Relaxed structures: Ag2CuSn

Hydrostatic pressure was applied to Ag2CuSn. The atoms and the lattice relaxed at each pressure.

Ag2CuSn (P3m1), at 2.5 GPa, relaxed in r2SCAN (VASP):
{"group": "P3m1", "cell": {"a": 3.041, "c": 8.796}, "sites": [["Ag", "1a", 0, 0, 0.2606], ["Ag", "1b", "1/3", "2/3", 0.5168], ["Cu", "1a", 0, 0, 0.7426], ["Sn", "1b", "1/3", "2/3", 0.98]]}

Ag2CuSn (P3m1), at 2.5 GPa, relaxed in PBEsol (VASP):
{"group": "P3m1", "cell": {"a": 3.006, "c": 8.723}, "sites": [["Ag", "1a", 0, 0, 0.26], ["Ag", "1b", "1/3", "2/3", 0.5157], ["Cu", "1a", 0, 0, 0.7423], ["Sn", "1b", "1/3", "2/3", 0.9821]]}

Ag2CuSn (P3m1), at 2.5 GPa, relaxed in LDA (SIESTA):
{"group": "P3m1", "cell": {"a": 2.965, "c": 8.766}, "sites": [["Ag", "1a", 0, 0, 0.2619], ["Ag", "1b", "1/3", "2/3", 0.5158], ["Cu", "1a", 0, 0, 0.7398], ["Sn", "1b", "1/3", "2/3", 0.9825]]}

Ag2CuSn (P3m1), at 5 GPa, relaxed in LDA (SIESTA):
{"group": "P3m1", "cell": {"a": 2.945, "c": 8.717}, "sites": [["Ag", "1a", 0, 0, 0.2615], ["Ag", "1b", "1/3", "2/3", 0.5156], ["Cu", "1a", 0, 0, 0.7401], ["Sn", "1b", "1/3", "2/3", 0.9827]]}

Ag2CuSn (P3m1), at 7.5 GPa, relaxed in r2SCAN (VASP):
{"group": "P3m1", "cell": {"a": 2.987, "c": 8.713}, "sites": [["Ag", "1a", 0, 0, 0.2595], ["Ag", "1b", "1/3", "2/3", 0.5163], ["Cu", "1a", 0, 0, 0.7431], ["Sn", "1b", "1/3", "2/3", 0.9811]]}

Ag2CuSn (P3m1), at 7.5 GPa, relaxed in PBEsol (VASP):
{"group": "P3m1", "cell": {"a": 2.959, "c": 8.639}, "sites": [["Ag", "1a", 0, 0, 0.2591], ["Ag", "1b", "1/3", "2/3", 0.5153], ["Cu", "1a", 0, 0, 0.7429], ["Sn", "1b", "1/3", "2/3", 0.9827]]}

Ag2CuSn (P3m1), at 7.5 GPa, relaxed in LDA (SIESTA):
{"group": "P3m1", "cell": {"a": 2.926, "c": 8.675}, "sites": [["Ag", "1a", 0, 0, 0.2611], ["Ag", "1b", "1/3", "2/3", 0.5154], ["Cu", "1a", 0, 0, 0.7404], ["Sn", "1b", "1/3", "2/3", 0.983]]}
